Relaxed structures: AgCuCdSnSeS3

Biaxial strain was applied to AgCuCdSnSeS3 in the (010) plane. Positive strain is tensile. Indices refer to the conventional cell of the ordered crystal (P1). On the tetragonal axes of the simpler crystal in which S and Se aren't told apart, (010) is of the type {101}. The atoms and the rest of the lattice relaxed, so that the only stress is the imposed one.

AgCuCdSnSeS3 (P1), relaxed in r2SCAN+D3(BJ)-ATM (our DFT code):
8
Lattice="4.8877 -0.9988 5.0919 4.8963 5.1839 0.0174 -7.0843 -0.0187 -0.014" pbc="T T T"
Se -2.383 0.373 0.641
Cu 1.266 3.54 1.315
S -0.85 4.174 1.929
Cd 4.88 2.155 2.598
S 2.426 2.62 3.065
Sn 1.34 0.57 3.808
S 6.168 1.176 4.558
Ag 2.844 4.151 5.022

AgCuCdSnSeS3 (P1), relaxed in HISS (our DFT code):
8
Lattice="4.8665 -1.0377 5.1022 4.874 5.1949 -0.019 -7.0871 0.0144 0.0248" pbc="T T T"
Se -2.411 0.437 0.632
Cu 1.254 3.547 1.31
S 6.182 4.2 1.956
Cd 4.861 2.139 2.582
S 2.416 2.571 3.098
Sn 1.319 0.56 3.815
S 6.179 1.126 4.498
Ag 2.77 4.17 5.058

AgCuCdSnSeS3 (P1), relaxed in LDA (SIESTA):
8
Lattice="4.8161 -0.9892 5.0305 4.8317 5.1155 0.0067 -6.9865 -0.0225 -0.0089" pbc="T T T"
Se -2.311 0.335 0.666
Cu 1.246 3.494 1.292
S -0.845 4.09 1.854
Cd 4.807 2.131 2.573
S 2.402 2.635 3.014
Sn 1.317 0.561 3.763
S 6.027 1.155 4.524
Ag 2.824 4.078 4.945

AgCuCdSnSeS3 (P1), -3% biaxial strain in the (010) plane, relaxed in r2SCAN (our DFT code):
8
Lattice="4.6981 -1.0031 5.2542 4.7631 5.048 -0.065 -6.8979 -0.0123 0.069" pbc="T T T"
Se -2.307 0.376 0.666
Cu 1.202 3.448 1.324
S 6.015 4.091 1.971
Cd 4.717 2.033 2.628
S 2.308 2.577 3.139
Sn 1.255 0.548 3.965
S 5.92 1.146 4.677
Ag 2.772 3.946 5.188

AgCuCdSnSeS3 (P1), -3% biaxial strain in the (010) plane, relaxed in PBEsol (our DFT code):
8
Lattice="4.6396 -1.0116 5.1963 4.7082 4.9952 -0.0864 -6.8311 -0.0003 0.0876" pbc="T T T"
Se -2.274 0.347 0.682
Cu 1.187 3.404 1.312
S -0.884 4.029 1.972
Cd 4.66 2.007 2.59
S 2.282 2.574 3.108
Sn 1.232 0.528 3.921
S 5.828 1.116 4.63
Ag 2.709 3.92 5.131

AgCuCdSnSeS3 (P1), -3% biaxial strain in the (010) plane, relaxed in r2SCAN+D3(BJ)-ATM (our DFT code):
8
Lattice="4.6835 -0.9909 5.2384 4.7488 5.0277 -0.0573 -6.8713 -0.0178 0.0629" pbc="T T T"
Se -2.287 0.37 0.661
Cu 1.195 3.444 1.323
S 5.989 4.08 1.975
Cd 4.703 2.022 2.625
S 2.302 2.571 3.125
Sn 1.251 0.552 3.957
S 5.895 1.151 4.674
Ag 2.784 3.921 5.165

AgCuCdSnSeS3 (P1), -3% biaxial strain in the (010) plane, relaxed in HSE06 (our DFT code):
8
Lattice="4.683 -1.036 5.2578 4.7503 5.0604 -0.0965 -6.9068 0.0135 0.1017" pbc="T T T"
Se -2.334 0.409 0.664
Cu 1.2 3.441 1.32
S 5.991 4.093 1.961
Cd 4.698 2.03 2.603
S 2.302 2.55 3.176
Sn 1.241 0.533 3.964
S 5.928 1.106 4.619
Ag 2.704 3.987 5.224

AgCuCdSnSeS3 (P1), -3% biaxial strain in the (010) plane, relaxed in HISS (our DFT code):
8
Lattice="4.6597 -1.0325 5.2379 4.7273 5.0386 -0.0975 -6.8742 0.0143 0.103" pbc="T T T"
Se -2.329 0.423 0.655
Cu 1.195 3.425 1.311
S 5.958 4.078 1.971
Cd 4.674 2.02 2.591
S 2.292 2.528 3.167
Sn 1.234 0.534 3.949
S 5.906 1.097 4.586
Ag 2.689 3.966 5.212

AgCuCdSnSeS3 (P1), -3% biaxial strain in the (010) plane, relaxed in LDA (SIESTA):
8
Lattice="4.6007 -0.9878 5.1721 4.6855 4.9619 -0.0845 -6.7756 -0.0215 0.0845" pbc="T T T"
Se -2.199 0.33 0.679
Cu 1.16 3.421 1.294
S -0.895 3.97 1.977
Cd 4.617 1.979 2.594
S 2.264 2.58 3.061
Sn 1.216 0.546 3.915
S 5.748 1.129 4.635
Ag 2.774 3.842 5.076

AgCuCdSnSeS3 (P1), -1.5% biaxial strain in the (010) plane, relaxed in r2SCAN (our DFT code):
8
Lattice="4.8011 -1.0067 5.1814 4.8375 5.1263 -0.0288 -7.0054 -0.0127 0.0318" pbc="T T T"
Se -2.356 0.377 0.656
Cu 1.238 3.497 1.321
S -0.868 4.136 1.986
Cd 4.808 2.099 2.614
S 2.372 2.6 3.109
Sn 1.298 0.558 3.892
S 6.057 1.159 4.621
Ag 2.803 4.06 5.115

AgCuCdSnSeS3 (P1), -1.5% biaxial strain in the (010) plane, relaxed in PBEsol (our DFT code):
8
Lattice="4.7467 -1.0136 5.1272 4.7816 5.0726 -0.0447 -6.9374 -0.0004 0.0444" pbc="T T T"
Se -2.319 0.353 0.668
Cu 1.223 3.457 1.305
S -0.866 4.086 1.923
Cd 4.751 2.071 2.581
S 2.346 2.604 3.076
Sn 1.279 0.544 3.85
S 5.963 1.126 4.58
Ag 2.751 4.022 5.066

AgCuCdSnSeS3 (P1), -1.5% biaxial strain in the (010) plane, relaxed in r2SCAN+D3(BJ)-ATM (our DFT code):
8
Lattice="4.7853 -0.9958 5.1644 4.823 5.1057 -0.0232 -6.9783 -0.0183 0.0269" pbc="T T T"
Se -2.338 0.371 0.653
Cu 1.233 3.488 1.318
S -0.864 4.117 1.981
Cd 4.792 2.091 2.609
S 2.364 2.595 3.095
Sn 1.296 0.559 3.882
S 6.033 1.162 4.613
Ag 2.808 4.038 5.093

AgCuCdSnSeS3 (P1), -1.5% biaxial strain in the (010) plane, relaxed in HSE06 (our DFT code):
8
Lattice="4.7869 -1.0397 5.1897 4.8243 5.1388 -0.06 -7.0142 0.0136 0.0643" pbc="T T T"
Se -2.377 0.416 0.652
Cu 1.232 3.5 1.317
S 6.107 4.152 1.951
Cd 4.791 2.09 2.596
S 2.364 2.574 3.141
Sn 1.283 0.546 3.896
S 6.064 1.118 4.572
Ag 2.743 4.089 5.151

AgCuCdSnSeS3 (P1), -1.5% biaxial strain in the (010) plane, relaxed in HISS (our DFT code):
8
Lattice="4.7636 -1.0347 5.1686 4.801 5.1167 -0.0594 -6.9811 0.0143 0.0651" pbc="T T T"
Se -2.371 0.43 0.645
Cu 1.225 3.485 1.311
S 6.071 4.14 1.96
Cd 4.769 2.082 2.586
S 2.355 2.548 3.132
Sn 1.277 0.545 3.881
S 6.044 1.112 4.54
Ag 2.727 4.07 5.132

AgCuCdSnSeS3 (P1), -1.5% biaxial strain in the (010) plane, relaxed in LDA (SIESTA):
8
Lattice="4.7073 -0.9904 5.1019 4.7585 5.0388 -0.0435 -6.881 -0.022 0.0409" pbc="T T T"
Se -2.263 0.332 0.678
Cu 1.209 3.447 1.291
S -0.864 4.028 1.909
Cd 4.712 2.062 2.581
S 2.333 2.606 3.042
Sn 1.268 0.548 3.837
S 5.89 1.14 4.573
Ag 2.788 3.967 5.015

AgCuCdSnSeS3 (P1), +1.5% biaxial strain in the (010) plane, relaxed in r2SCAN (our DFT code):
8
Lattice="5.0084 -1.0112 5.0418 4.985 5.2825 0.0561 -7.2189 -0.0132 -0.0526" pbc="T T T"
Se -2.44 0.385 0.628
Cu 1.3 3.607 1.316
S -0.845 4.25 1.891
Cd 4.985 2.218 2.596
S 2.495 2.656 3.049
Sn 1.386 0.586 3.75
S 6.328 1.189 4.52
Ag -2.099 -1.005 4.923

AgCuCdSnSeS3 (P1), +1.5% biaxial strain in the (010) plane, relaxed in PBEsol (our DFT code):
8
Lattice="4.9591 -1.0142 4.9926 4.9273 5.2271 0.0498 -7.1487 -0.0004 -0.0487" pbc="T T T"
Se -2.397 0.363 0.634
Cu 1.284 3.576 1.298
S -0.841 4.204 1.838
Cd 4.93 2.188 2.569
S 2.47 2.667 3.016
Sn 1.368 0.579 3.713
S 6.229 1.156 4.493
Ag 2.85 4.223 4.936

AgCuCdSnSeS3 (P1), +1.5% biaxial strain in the (010) plane, relaxed in r2SCAN+D3(BJ)-ATM (our DFT code):
8
Lattice="4.9926 -0.9997 5.0204 4.97 5.2613 0.0628 -7.191 -0.019 -0.0586" pbc="T T T"
Se -2.426 0.376 0.627
Cu 1.298 3.594 1.313
S -0.838 4.231 1.88
Cd 4.969 2.215 2.589
S 2.489 2.648 3.037
Sn 1.385 0.584 3.735
S 6.305 1.191 4.506
Ag -2.085 -0.999 4.89

AgCuCdSnSeS3 (P1), +1.5% biaxial strain in the (010) plane, relaxed in HSE06 (our DFT code):
8
Lattice="4.9966 -1.0439 5.0605 4.971 5.2952 0.0268 -7.2275 0.014 -0.0218" pbc="T T T"
Se -2.455 0.432 0.622
Cu 1.288 3.624 1.318
S -0.896 4.29 1.93
Cd 4.977 2.202 2.59
S 2.489 2.624 3.077
Sn 1.369 0.579 3.767
S 6.335 1.149 4.492
Ag -2.135 -1.008 4.983

AgCuCdSnSeS3 (P1), +1.5% biaxial strain in the (010) plane, relaxed in HISS (our DFT code):
8
Lattice="4.9704 -1.04 5.0379 4.9469 5.2725 0.0241 -7.1934 0.0148 -0.0178" pbc="T T T"
Se -2.448 0.446 0.618
Cu 1.281 3.609 1.311
S -0.901 4.277 1.939
Cd 4.953 2.193 2.579
S 2.477 2.595 3.066
Sn 1.361 0.576 3.752
S 6.313 1.142 4.457
Ag -2.129 -1.005 4.962

AgCuCdSnSeS3 (P1), +1.5% biaxial strain in the (010) plane, relaxed in LDA (SIESTA):
8
Lattice="4.9246 -0.9876 4.9591 4.9036 5.1923 0.0598 -7.0907 -0.0227 -0.0611" pbc="T T T"
Se -2.353 0.34 0.651
Cu 1.28 3.55 1.29
S -0.829 4.149 1.804
Cd 4.899 2.193 2.568
S 2.468 2.667 2.985
Sn 1.366 0.577 3.689
S 6.163 1.17 4.478
Ag 2.87 4.184 4.877

AgCuCdSnSeS3 (P1), +3% biaxial strain in the (010) plane, relaxed in r2SCAN (our DFT code):
8
Lattice="5.1147 -1.0107 4.9728 5.0589 5.3607 0.104 -7.3258 -0.0135 -0.0988" pbc="T T T"
Se -2.48 0.389 0.612
Cu 1.329 3.664 1.317
S -0.834 4.31 1.846
Cd 5.075 2.274 2.588
S 2.558 2.686 3.022
Sn 1.432 0.602 3.679
S 6.465 1.208 4.474
Ag -2.125 -0.973 4.807

AgCuCdSnSeS3 (P1), +3% biaxial strain in the (010) plane, relaxed in PBEsol (our DFT code):
8
Lattice="5.0673 -1.0119 4.9261 5.0004 5.3045 0.1022 -7.2546 -0.0005 -0.0986" pbc="T T T"
Se -2.434 0.368 0.615
Cu 1.313 3.637 1.298
S -0.83 4.264 1.797
Cd 5.021 2.244 2.565
S 2.534 2.701 2.988
Sn 1.414 0.599 3.645
S 6.365 1.175 4.452
Ag -2.097 -0.978 4.771

AgCuCdSnSeS3 (P1), +3% biaxial strain in the (010) plane, relaxed in r2SCAN+D3(BJ)-ATM (our DFT code):
8
Lattice="5.0993 -0.9985 4.9482 5.0438 5.3392 0.112 -7.2976 -0.0194 -0.1058" pbc="T T T"
Se -2.467 0.379 0.612
Cu 1.328 3.65 1.313
S -0.826 4.289 1.832
Cd 5.059 2.273 2.58
S 2.553 2.678 3.01
Sn 1.432 0.6 3.661
S 6.444 1.21 4.456
Ag -2.113 -0.964 4.771

AgCuCdSnSeS3 (P1), +3% biaxial strain in the (010) plane, relaxed in HSE06 (our DFT code):
8
Lattice="5.1021 -1.0452 4.9974 5.0445 5.3735 0.0718 -7.3343 0.0142 -0.0661" pbc="T T T"
Se -2.493 0.441 0.607
Cu 1.316 3.685 1.319
S -0.89 4.353 1.89
Cd 5.07 2.255 2.586
S 2.55 2.651 3.047
Sn 1.413 0.597 3.704
S 6.47 1.166 4.452
Ag -2.158 -0.987 4.871

AgCuCdSnSeS3 (P1), +3% biaxial strain in the (010) plane, relaxed in HISS (our DFT code):
8
Lattice="5.0749 -1.0414 4.9743 5.02 5.3504 0.0682 -7.2997 0.015 -0.061" pbc="T T T"
Se -2.486 0.454 0.603
Cu 1.309 3.67 1.313
S -0.896 4.34 1.898
Cd 5.045 2.247 2.575
S 2.538 2.62 3.036
Sn 1.404 0.593 3.688
S -0.851 1.174 4.356
Ag -2.153 -0.983 4.849

AgCuCdSnSeS3 (P1), +3% biaxial strain in the (010) plane, relaxed in LDA (SIESTA):
8
Lattice="5.0345 -0.9843 4.886 4.9765 5.2692 0.1151 -7.1959 -0.0231 -0.1145" pbc="T T T"
Se -2.391 0.346 0.632
Cu 1.311 3.608 1.289
S -0.815 4.207 1.756
Cd 4.99 2.253 2.564
S 2.535 2.702 2.953
Sn 1.415 0.597 3.613
S 6.299 1.187 4.433
Ag -2.054 -0.981 4.693

AgCuCdSnSeS3 (P1), +3% biaxial strain in the (010) plane, other dimensions held, relaxed in r2SCAN (our DFT code):
8
Lattice="5.0509 -1.0405 5.1115 5.0586 5.3606 0.0116 -7.3255 -0.0134 -0.0091" pbc="T T T"
Se -2.49 0.405 0.641
Cu 1.309 3.644 1.326
S -0.868 4.308 1.935
Cd 5.045 2.24 2.606
S 2.515 2.674 3.091
Sn 1.384 0.589 3.806
S 6.409 1.192 4.553
Ag -2.17 -1.025 5.047

AgCuCdSnSeS3 (P1), +3% biaxial strain in the (010) plane, other dimensions held, relaxed in PBEsol (our DFT code):
8
Lattice="4.9976 -1.0456 5.0595 5.0001 5.3044 -0.0002 -7.2543 -0.0004 -0.0004" pbc="T T T"
Se -2.446 0.377 0.649
Cu 1.293 3.617 1.306
S -0.865 4.258 1.875
Cd 4.988 2.208 2.575
S 2.488 2.687 3.055
Sn 1.362 0.581 3.768
S 6.303 1.156 4.527
Ag -2.15 -1.025 5.011

AgCuCdSnSeS3 (P1), +3% biaxial strain in the (010) plane, other dimensions held, relaxed in r2SCAN+D3(BJ)-ATM (our DFT code):
8
Lattice="5.0343 -1.0288 5.092 5.0434 5.339 0.0179 -7.2973 -0.0192 -0.0143" pbc="T T T"
Se -2.477 0.396 0.641
Cu 1.308 3.632 1.322
S -0.861 4.286 1.924
Cd 5.027 2.237 2.6
S 2.509 2.668 3.08
Sn 1.382 0.588 3.792
S 6.385 1.193 4.541
Ag -2.157 -1.02 5.02

AgCuCdSnSeS3 (P1), +3% biaxial strain in the (010) plane, other dimensions held, relaxed in HSE06 (our DFT code):
8
Lattice="5.0391 -1.073 5.1238 5.0446 5.3735 -0.0177 -7.3345 0.0142 0.0224" pbc="T T T"
Se -2.501 0.459 0.634
Cu 1.297 3.661 1.329
S -0.926 4.35 1.977
Cd 5.036 2.226 2.596
S 2.508 2.635 3.117
Sn 1.366 0.582 3.82
S -0.916 1.165 4.535
Ag -2.204 -1.027 5.099

AgCuCdSnSeS3 (P1), +3% biaxial strain in the (010) plane, other dimensions held, relaxed in HISS (our DFT code):
8
Lattice="5.0133 -1.0689 5.102 5.0202 5.3504 -0.0195 -7.2999 0.015 0.0254" pbc="T T T"
Se -2.495 0.474 0.628
Cu 1.292 3.646 1.324
S 6.367 4.321 1.961
Cd 5.01 2.218 2.586
S 2.497 2.604 3.109
Sn 1.358 0.579 3.804
S -0.901 1.158 4.502
Ag -2.198 -1.023 5.078

AgCuCdSnSeS3 (P1), +3% biaxial strain in the (010) plane, other dimensions held, relaxed in LDA (SIESTA):
8
Lattice="4.9595 -1.0193 5.0299 4.976 5.269 0.0062 -7.1954 -0.023 -0.0085" pbc="T T T"
Se -2.403 0.352 0.67
Cu 1.292 3.59 1.295
S -0.851 4.198 1.839
Cd 4.954 2.213 2.575
S 2.488 2.695 3.028
Sn 1.358 0.579 3.744
S 6.228 1.166 4.515
Ag 2.862 4.238 4.963
